Relaxed structures: Mg3Sb2

One point defect at a time was put into Mg3Sb2: Sb vacancy; Li interstitial. The perfect cell has 45 atoms. Its lattice was held, and the atoms relaxed.

A neutral Sb vacancy in Mg3Sb2 (P-3m1), 45-atom cell, relaxed in r2SCAN (VASP):
{"group": "R3m", "cell": {"a": 13.7, "c": 21.733}, "sites": [["Mg", "3a", 0, 0, 0.3213], ["Mg", "3a", 0, 0, 0.6696], ["Mg", "3a", 0, 0, 0.9859], ["Mg", "9b", 0.0904, 0.1809, 0.5668], ["Mg", "9b", 0.1069, 0.5534, 0.5624], ["Mg", "9b", 0.111, 0.222, 0.2337], ["Mg", "9b", 0.2128, 0.4256, 0.1046], ["Mg", "9b", 0.2204, 0.1102, 0.1111], ["Mg", "9b", 0.2213, 0.4427, 0.4477], ["Mg", "18c", 0.0003, 0.3293, 0.6551], ["Sb", "3a", 0, 0, 0.1855], ["Sb", "3a", 0, 0, 0.8545], ["Sb", "9b", 0.1093, 0.5546, 0.3727], ["Sb", "9b", 0.1094, 0.2188, 0.3707], ["Sb", "9b", 0.1106, 0.2211, 0.0308], ["Sb", "18c", 0.0009, 0.324, 0.5221]]}

A neutral Sb vacancy in Mg3Sb2 (P-3m1), 45-atom cell, relaxed in PBEsol (VASP):
{"group": "R3m", "cell": {"a": 13.666, "c": 21.547}, "sites": [["Mg", "3a", 0, 0, 0.3204], ["Mg", "3a", 0, 0, 0.6707], ["Mg", "3a", 0, 0, 0.9856], ["Mg", "9b", 0.0893, 0.1786, 0.5656], ["Mg", "9b", 0.1071, 0.5536, 0.5629], ["Mg", "9b", 0.1111, 0.2222, 0.2336], ["Mg", "9b", 0.2146, 0.4293, 0.1048], ["Mg", "9b", 0.2207, 0.1104, 0.1117], ["Mg", "9b", 0.2217, 0.4433, 0.4474], ["Mg", "18c", 0.0007, 0.3297, 0.6549], ["Sb", "3a", 0, 0, 0.1841], ["Sb", "3a", 0, 0, 0.8527], ["Sb", "9b", 0.1092, 0.5546, 0.3738], ["Sb", "9b", 0.1094, 0.2188, 0.3723], ["Sb", "9b", 0.1104, 0.2209, 0.0325], ["Sb", "18c", 0.0013, 0.3242, 0.5207]]}

A neutral Li interstitial in Mg3Sb2 (P-3m1), 45-atom cell, relaxed in r2SCAN (VASP):
{"group": "R-3m", "cell": {"a": 13.7, "c": 21.733}, "sites": [["Li", "3b", 0, 0, 0.5], ["Mg", "3a", 0, 0, 0], ["Mg", "6c", 0, 0, 0.3314], ["Mg", "18f", 0, 0.3309, 0], ["Mg", "18h", 0.1011, 0.5506, 0.2127], ["Mg", "18h", 0.1103, 0.5552, 0.543], ["Mg", "18h", 0.1108, 0.2216, 0.2116], ["Sb", "18h", 0.1087, 0.2174, 0.0758], ["Sb", "18h", 0.1097, 0.2194, 0.411], ["Sb", "18h", 0.1104, 0.5552, 0.4082]]}
